Relaxed structures: HfZrSe4

Shear strain was applied to HfZrSe4 between [010] and [001]. The strain is the decrease of the right angle between them, in hundredths of a radian. Indices refer to the conventional cell of the ordered crystal (C2/m). On the hexagonal axes of the simpler crystal in which Zr and Hf aren't told apart, [001] is of the type <10-10> and [010] is of the type <11-20>. Only the atoms relaxed in the strained cells.

HfZrSe4 (C2/m), +2.25% shear strain between [010] and [001], relaxed in PBE+D3(BJ) (VASP):
{"group": "P-1", "cell": {"a": 3.73, "b": 6.449, "c": 7.09, "alpha": 116.64, "beta": 104.65, "gamma": 91.29}, "sites": [["Hf", "1e", 0.5, 0.5, 0], ["Se", "2i", 0.1279, 0.4668, 0.2622], ["Se", "2i", 0.3713, 0.0376, 0.7367], ["Zr", "1a", 0, 0, 0]]}

HfZrSe4 (C2/m), +4.5% shear strain between [010] and [001], relaxed in PBE+D3(BJ) (VASP):
{"group": "P-1", "cell": {"a": 3.731, "b": 6.451, "c": 7.072, "alpha": 116.34, "beta": 104.08, "gamma": 92.58}, "sites": [["Hf", "1e", 0.5, 0.5, 0], ["Se", "2i", 0.1246, 0.4667, 0.2622], ["Se", "2i", 0.3743, 0.0377, 0.7367], ["Zr", "1a", 0, 0, 0]]}

HfZrSe4 (C2/m), +6.75% shear strain between [010] and [001], relaxed in PBE+D3(BJ) (VASP):
{"group": "P-1", "cell": {"a": 3.732, "b": 6.453, "c": 7.053, "alpha": 116.05, "beta": 103.52, "gamma": 93.87}, "sites": [["Hf", "1e", 0.5, 0.5, 0], ["Se", "2i", 0.1212, 0.4666, 0.2623], ["Se", "2i", 0.3774, 0.0378, 0.7365], ["Zr", "1a", 0, 0, 0]]}
